Relaxed structures: TiVMo2N4

In TiVMo2N4, one N atom in 16 (next to 3 Mo and 3 V) was replaced by C, F or S. All runs used one cell of 32 atoms, in which the atoms and the lattice relaxed.

C substituting for N (next to 3 Mo and 3 V) in TiVMo2N4 (P-6m2), 1 in 16, relaxed in r2SCAN:
{"group": "P3m1", "cell": {"a": 5.651, "c": 11.055}, "sites": [["C", "1a", 0, 0, 0.3848], ["Mo", "1c", "2/3", "1/3", 0.2527], ["Mo", "1c", "2/3", "1/3", 0.7478], ["Mo", "3d", 0.1613, 0.3226, 0.2526], ["Mo", "3d", 0.1732, 0.3465, 0.7476], ["N", "1a", 0, 0, 0.6188], ["N", "1b", "1/3", "2/3", 0.1243], ["N", "1b", "1/3", "2/3", 0.8791], ["N", "3d", 0.0014, 0.5007, 0.3843], ["N", "3d", 0.3328, 0.1664, 0.8748], ["N", "3d", 0.3334, 0.1667, 0.1237], ["N", "3d", 0.5007, 0.0015, 0.6152], ["Ti", "1c", "2/3", "1/3", 0.9993], ["Ti", "3d", 0.1667, 0.3334, 0.9999], ["V", "1c", "2/3", "1/3", 0.4999], ["V", "3d", 0.1669, 0.3338, 0.4997]]}

C substituting for N (next to 3 Mo and 3 V) in TiVMo2N4 (P-6m2), 1 in 16, relaxed in PBEsol:
{"group": "P3m1", "cell": {"a": 5.605, "c": 11.017}, "sites": [["C", "1a", 0, 0, 0.3829], ["Mo", "1c", "2/3", "1/3", 0.2527], ["Mo", "1c", "2/3", "1/3", 0.7478], ["Mo", "3d", 0.1659, 0.3319, 0.2526], ["Mo", "3d", 0.1666, 0.3332, 0.7476], ["N", "1a", 0, 0, 0.6155], ["N", "1b", "1/3", "2/3", 0.1223], ["N", "1b", "1/3", "2/3", 0.8755], ["N", "3d", 0.0008, 0.5004, 0.385], ["N", "3d", 0.3331, 0.1666, 0.1247], ["N", "3d", 0.3334, 0.1667, 0.8757], ["N", "3d", 0.5005, 0.0009, 0.6158], ["Ti", "1c", "2/3", "1/3", 0], ["Ti", "3d", 0.1668, 0.3336, 0.9998], ["V", "1c", "2/3", "1/3", 0.5], ["V", "3d", 0.1671, 0.3343, 0.5]]}

C substituting for N (next to 3 Mo and 3 V) in TiVMo2N4 (P-6m2), 1 in 16, relaxed in r2SCAN+SOC:
{"group": "P3m1", "cell": {"a": 5.652, "c": 11.054}, "sites": [["C", "1a", 0, 0, 0.3849], ["Mo", "1c", "2/3", "1/3", 0.2528], ["Mo", "1c", "2/3", "1/3", 0.7479], ["Mo", "3d", 0.1614, 0.3227, 0.2525], ["Mo", "3d", 0.1734, 0.3468, 0.7476], ["N", "1a", 0, 0, 0.6189], ["N", "1b", "1/3", "2/3", 0.1243], ["N", "1b", "1/3", "2/3", 0.8792], ["N", "3d", 0.0014, 0.5007, 0.3843], ["N", "3d", 0.3328, 0.1664, 0.8747], ["N", "3d", 0.3334, 0.1667, 0.1237], ["N", "3d", 0.5007, 0.0015, 0.6151], ["Ti", "1c", "2/3", "1/3", 0.9993], ["Ti", "3d", 0.1667, 0.3333, 0.9999], ["V", "1c", "2/3", "1/3", 0.5], ["V", "3d", 0.1669, 0.3337, 0.4997]]}

F substituting for N (next to 3 Mo and 3 V) in TiVMo2N4 (P-6m2), 1 in 16, relaxed in r2SCAN:
{"group": "P3m1", "cell": {"a": 5.648, "c": 11.16}, "sites": [["F", "1a", 0, 0, 0.3896], ["Mo", "1c", "2/3", "1/3", 0.2512], ["Mo", "1c", "2/3", "1/3", 0.7495], ["Mo", "3d", 0.1588, 0.3176, 0.7487], ["Mo", "3d", 0.1779, 0.3558, 0.246], ["N", "1a", 0, 0, 0.61], ["N", "1b", "1/3", "2/3", 0.1208], ["N", "1b", "1/3", "2/3", 0.8711], ["N", "3d", 0.0014, 0.5007, 0.6176], ["N", "3d", 0.0017, 0.5008, 0.3862], ["N", "3d", 0.3338, 0.1669, 0.124], ["N", "3d", 0.3346, 0.1673, 0.876], ["Ti", "1c", "2/3", "1/3", 0.9995], ["Ti", "3d", 0.1659, 0.3317, 0.9981], ["V", "1c", "2/3", "1/3", 0.5004], ["V", "3d", 0.1752, 0.3504, 0.5061]]}

F substituting for N (next to 3 Mo and 3 V) in TiVMo2N4 (P-6m2), 1 in 16, relaxed in PBEsol:
{"group": "P3m1", "cell": {"a": 5.601, "c": 11.125}, "sites": [["F", "1a", 0, 0, 0.3948], ["Mo", "1c", "2/3", "1/3", 0.2516], ["Mo", "1c", "2/3", "1/3", 0.7491], ["Mo", "3d", 0.1635, 0.3271, 0.7486], ["Mo", "3d", 0.1755, 0.351, 0.2455], ["N", "1a", 0, 0, 0.6127], ["N", "1b", "1/3", "2/3", 0.1223], ["N", "1b", "1/3", "2/3", 0.8736], ["N", "3d", 0.001, 0.5005, 0.6166], ["N", "3d", 0.0017, 0.5009, 0.3857], ["N", "3d", 0.3339, 0.167, 0.1236], ["N", "3d", 0.3343, 0.1672, 0.8752], ["Ti", "1c", "2/3", "1/3", 0.9991], ["Ti", "3d", 0.1657, 0.3314, 0.998], ["V", "1c", "2/3", "1/3", 0.5005], ["V", "3d", 0.174, 0.3481, 0.5056]]}

F substituting for N (next to 3 Mo and 3 V) in TiVMo2N4 (P-6m2), 1 in 16, relaxed in r2SCAN+SOC:
{"group": "P3m1", "cell": {"a": 5.648, "c": 11.162}, "sites": [["F", "1a", 0, 0, 0.3893], ["Mo", "1c", "2/3", "1/3", 0.2512], ["Mo", "1c", "2/3", "1/3", 0.7495], ["Mo", "3d", 0.1589, 0.3178, 0.7487], ["Mo", "3d", 0.178, 0.3559, 0.246], ["N", "1a", 0, 0, 0.6101], ["N", "1b", "1/3", "2/3", 0.1207], ["N", "1b", "1/3", "2/3", 0.8713], ["N", "3d", 0.0014, 0.5007, 0.6175], ["N", "3d", 0.0018, 0.5009, 0.3863], ["N", "3d", 0.3338, 0.1669, 0.124], ["N", "3d", 0.3345, 0.1673, 0.8759], ["Ti", "1c", "2/3", "1/3", 0.9995], ["Ti", "3d", 0.1659, 0.3318, 0.9981], ["V", "1c", "2/3", "1/3", 0.5003], ["V", "3d", 0.1752, 0.3504, 0.5061]]}

S substituting for N (next to 3 Mo and 3 V) in TiVMo2N4 (P-6m2), 1 in 16, relaxed in r2SCAN:
{"group": "P3m1", "cell": {"a": 5.708, "c": 11.151}, "sites": [["Mo", "1c", "2/3", "1/3", 0.2509], ["Mo", "1c", "2/3", "1/3", 0.7489], ["Mo", "3d", 0.1559, 0.3118, 0.7494], ["Mo", "3d", 0.1812, 0.3623, 0.2458], ["N", "1a", 0, 0, 0.6159], ["N", "1b", "1/3", "2/3", 0.1125], ["N", "1b", "1/3", "2/3", 0.8695], ["N", "3d", 0.0028, 0.5014, 0.3866], ["N", "3d", 0.3345, 0.1672, 0.8764], ["N", "3d", 0.3352, 0.1676, 0.1242], ["N", "3d", 0.5009, 0.0018, 0.6197], ["S", "1a", 0, 0, 0.3825], ["Ti", "1c", "2/3", "1/3", 0.9995], ["Ti", "3d", 0.1664, 0.3327, 0.9977], ["V", "1c", "2/3", "1/3", 0.4999], ["V", "3d", 0.1772, 0.3544, 0.507]]}

S substituting for N (next to 3 Mo and 3 V) in TiVMo2N4 (P-6m2), 1 in 16, relaxed in PBEsol:
{"group": "P3m1", "cell": {"a": 5.656, "c": 11.112}, "sites": [["Mo", "1c", "2/3", "1/3", 0.2512], ["Mo", "1c", "2/3", "1/3", 0.7489], ["Mo", "3d", 0.1612, 0.3225, 0.7492], ["Mo", "3d", 0.1783, 0.3566, 0.2457], ["N", "1a", 0, 0, 0.6174], ["N", "1b", "1/3", "2/3", 0.1144], ["N", "1b", "1/3", "2/3", 0.8725], ["N", "3d", 0.0024, 0.5012, 0.3859], ["N", "3d", 0.3345, 0.1672, 0.8758], ["N", "3d", 0.335, 0.1675, 0.1239], ["N", "3d", 0.5012, 0.0024, 0.6189], ["S", "1a", 0, 0, 0.3843], ["Ti", "1c", "2/3", "1/3", 0.9993], ["Ti", "3d", 0.1661, 0.3322, 0.9979], ["V", "1c", "2/3", "1/3", 0.4999], ["V", "3d", 0.1767, 0.3533, 0.5067]]}

S substituting for N (next to 3 Mo and 3 V) in TiVMo2N4 (P-6m2), 1 in 16, relaxed in r2SCAN+SOC:
{"group": "P3m1", "cell": {"a": 5.708, "c": 11.151}, "sites": [["Mo", "1c", "2/3", "1/3", 0.2509], ["Mo", "1c", "2/3", "1/3", 0.7489], ["Mo", "3d", 0.156, 0.312, 0.7494], ["Mo", "3d", 0.1811, 0.3622, 0.2457], ["N", "1a", 0, 0, 0.6159], ["N", "1b", "1/3", "2/3", 0.1126], ["N", "1b", "1/3", "2/3", 0.8695], ["N", "3d", 0.0028, 0.5014, 0.3867], ["N", "3d", 0.3345, 0.1673, 0.8763], ["N", "3d", 0.3351, 0.1676, 0.1242], ["N", "3d", 0.5009, 0.0018, 0.6197], ["S", "1a", 0, 0, 0.3825], ["Ti", "1c", "2/3", "1/3", 0.9995], ["Ti", "3d", 0.1664, 0.3328, 0.9977], ["V", "1c", "2/3", "1/3", 0.4999], ["V", "3d", 0.1772, 0.3544, 0.507]]}
